PbZnBiH (P3m1)

This crystal was derived from SrZnBiH (P3m1) by replacing Sr by Pb.

Structure relaxed by PBEsol in the program VASP. Relaxed separately: the machine-learned potential PET-OMat-S and optPBE-vdW (VASP).

Computing times, on virtual CPUs of a shared Intel Xeon server
Method | k-points | One run
PBEsol (VASP) | 10×10×8 | 68 s on 1 CPU
optPBE-vdW (VASP) | 10×10×8 | 2 min on 1 CPU
HSE06 (VASP) | 10×10×8 | 11 min on 16 CPUs
HSEsol (VASP) | 6×6×5 | 5.4 min on 16 CPUs
PET-OMat-S | n/a | under 1 s on 1 CPU
One run is the wall time to compute the 4-atom cell from scratch, at fixed geometry with those k-points, plus any analysis of its bands, orbitals and charges, which differs between methods. HSE06 (VASP) takes its exact exchange from every second k-point along each axis.

A machine-learned potential finds that this structure, once disturbed, distorts and gains at least 21 meV per atom. optPBE-vdW is a nonlocal van der Waals functional whose exchange was fitted to molecular dimers. The density of states is a broadened average over interpolated bands, and can be 20% or more from the value at the Fermi level itself.

The crystal is trigonal, P3m1 (No. 156), with a = 4.472 Å, c = 4.840 Å. Its sites are H 1b (1/3, 2/3, 0.022); Zn 1b (1/3, 2/3, 0.368); Pb 1a (0, 0, 0.026); Bi 1c (2/3, 1/3, 0.569).

Property | PBEsol | PET-OMat-S | optPBE-vdW
Formation energy (eV/atom) | 0.162 | 0.183 | 0.172
Volume per atom (Å³) | 20.96 | 22.75 | 22.78
Density of states at E_F (states/eV per atom) | 0.11 | n/a | 0.12
Highest phonon at Γ (cm⁻¹) | 1293 | 1258 | n/a

It has no band gap in PBEsol, and the states at the Fermi level are mainly Pb p and Bi p.

At 0 K, PBEsol finds it unstable, with imaginary vibration at the zone centre (down to 63i cm⁻¹). In PBEsol it is unstable against its elements.